Relaxed structures: MnIr3

Biaxial strain was applied to MnIr3 in the (001) plane. Positive strain is tensile. Indices refer to the conventional cell of the ordered crystal (Cmcm). On the hexagonal axes of the simpler crystal in which Mn and Ir aren't told apart, (001) is of the type {0001}. The atoms and the rest of the lattice relaxed, so that the only stress is the imposed one.

MnIr3 (Cmcm), -2% biaxial strain in the (001) plane, spin-polarized, relaxed in PBEsol (VASP):
{"group": "Cmcm", "cell": {"a": 5.272, "b": 9.138, "c": 4.32}, "sites": [["Ir", "4c", 0, 0.1686, 0.25], ["Ir", "8g", 0.2475, 0.415, 0.25], ["Mn", "4c", 0, 0.3334, 0.75]]}

MnIr3 (Cmcm), -1% biaxial strain in the (001) plane, spin-polarized, relaxed in PBEsol (VASP):
{"group": "Cmcm", "cell": {"a": 5.326, "b": 9.231, "c": 4.292}, "sites": [["Ir", "4c", 0, 0.1689, 0.25], ["Ir", "8g", 0.2473, 0.4148, 0.25], ["Mn", "4c", 0, 0.3334, 0.75]]}

MnIr3 (Cmcm), +1% biaxial strain in the (001) plane, spin-polarized, relaxed in PBEsol (VASP):
{"group": "Cmcm", "cell": {"a": 5.434, "b": 9.418, "c": 4.241}, "sites": [["Ir", "4c", 0, 0.1695, 0.25], ["Ir", "8g", 0.2466, 0.4144, 0.25], ["Mn", "4c", 0, 0.3334, 0.75]]}

MnIr3 (Cmcm), +2% biaxial strain in the (001) plane, spin-polarized, relaxed in PBEsol (VASP):
{"group": "Cmcm", "cell": {"a": 5.488, "b": 9.511, "c": 4.214}, "sites": [["Ir", "4c", 0, 0.1699, 0.25], ["Ir", "8g", 0.2462, 0.4142, 0.25], ["Mn", "4c", 0, 0.3332, 0.75]]}

MnIr3 (Cmcm), +2% biaxial strain in the (001) plane, spin-polarized, relaxed in SCAN (VASP):
{"group": "Cmcm", "cell": {"a": 5.455, "b": 9.513, "c": 4.201}, "sites": [["Ir", "4c", 0, 0.1695, 0.25], ["Ir", "8g", 0.2477, 0.4141, 0.25], ["Mn", "4c", 0, 0.333, 0.75]]}

MnIr3 (Cmcm), +2% biaxial strain in the (001) plane, other dimensions held, spin-polarized, relaxed in PBEsol (VASP):
{"group": "Cmcm", "cell": {"a": 5.488, "b": 9.511, "c": 4.266}, "sites": [["Ir", "4c", 0, 0.1695, 0.25], ["Ir", "8g", 0.2468, 0.4143, 0.25], ["Mn", "4c", 0, 0.3331, 0.75]]}
